Relaxed structures: Fe6InSi

In Fe6InSi, the spins of the Fe atoms were started parallel, alternating in sign from one plane of Fe to the next, or absent. Indices refer to the conventional cell of the ordered crystal (R-3m). The atoms, the lattice and the sizes of the moments relaxed in each state.

Fe6InSi (R-3m), spins ferromagnetic, relaxed in PBEsol (GPAW):
{"group": "R-3m", "cell": {"a": 4.056, "c": 20.053}, "sites": [["Fe", "6c", 0, 0, 0.13], ["Fe", "6c", 0, 0, 0.2492], ["Fe", "6c", 0, 0, 0.3845], ["In", "3a", 0, 0, 0], ["Si", "3b", 0, 0, 0.5]]}

Fe6InSi (R-3m), spins ferromagnetic, relaxed in LDA (VASP):
{"group": "R-3m", "cell": {"a": 3.987, "c": 19.808}, "sites": [["Fe", "6c", 0, 0, 0.1308], ["Fe", "6c", 0, 0, 0.249], ["Fe", "6c", 0, 0, 0.3853], ["In", "3a", 0, 0, 0], ["Si", "3b", 0, 0, 0.5]]}

Fe6InSi (R-3m), no spin, relaxed in PBEsol (GPAW):
{"group": "R-3m", "cell": {"a": 3.936, "c": 20.519}, "sites": [["Fe", "6c", 0, 0, 0.1348], ["Fe", "6c", 0, 0, 0.2502], ["Fe", "6c", 0, 0, 0.392], ["In", "3a", 0, 0, 0], ["Si", "3b", 0, 0, 0.5]]}

Fe6InSi (R-3m), no spin, relaxed in LDA (VASP):
{"group": "R-3m", "cell": {"a": 3.886, "c": 20.379}, "sites": [["Fe", "6c", 0, 0, 0.135], ["Fe", "6c", 0, 0, 0.2498], ["Fe", "6c", 0, 0, 0.3926], ["In", "3a", 0, 0, 0], ["Si", "3b", 0, 0, 0.5]]}
